Relaxed structures: CrIr3Ru2

In CrIr3Ru2, every Ru atom was replaced by Mn or Rh. Each began in the structure of CrIr3Ru2, and the atoms and the lattice relaxed within its symmetry.

CrMn2Ir3 (Amm2), relaxed in PBEsol (GPAW):
{"group": "Amm2", "cell": {"a": 4.127, "b": 2.643, "c": 13.65}, "sites": [["Cr", "2a", 0, 0, 0.9973], ["Ir", "2a", 0, 0, 0.3383], ["Ir", "2a", 0, 0, 0.6679], ["Ir", "2b", 0.5, 0, 0.5502], ["Mn", "2b", 0.5, 0, 0.2254], ["Mn", "2b", 0.5, 0, 0.8896]]}

CrIr3Rh2 (Amm2), relaxed in PBEsol (GPAW):
{"group": "Amm2", "cell": {"a": 4.288, "b": 2.694, "c": 13.966}, "sites": [["Cr", "2a", 0, 0, 0.0011], ["Ir", "2a", 0, 0, 0.3366], ["Ir", "2a", 0, 0, 0.6616], ["Ir", "2b", 0.5, 0, 0.4462], ["Rh", "2b", 0.5, 0, 0.1083], ["Rh", "2b", 0.5, 0, 0.7776]]}

CrMn2Ir3 (Amm2), held on the lattice of CrIr3Ru2, spin-polarized, relaxed in r2SCAN (VASP):
{"group": "Amm2", "cell": {"a": 4.278, "b": 2.705, "c": 14.055}, "sites": [["Cr", "2a", 0, 0, 0.0093], ["Ir", "2a", 0, 0, 0.3386], ["Ir", "2a", 0, 0, 0.6718], ["Ir", "2b", 0.5, 0, 0.5487], ["Mn", "2b", 0.5, 0, 0.212], ["Mn", "2b", 0.5, 0, 0.8882]]}

CrMn2Ir3 (Amm2), held on the lattice of CrIr3Ru2, spin-polarized, relaxed in PBEsol (GPAW) (doubtful):
{"group": "Amm2", "cell": {"a": 4.258, "b": 2.689, "c": 13.968}, "sites": [["Cr", "2a", 0, 0, 0.998], ["Ir", "2a", 0, 0, 0.338], ["Ir", "2a", 0, 0, 0.6678], ["Ir", "2b", 0.5, 0, 0.5498], ["Mn", "2b", 0.5, 0, 0.2244], ["Mn", "2b", 0.5, 0, 0.8905]]}
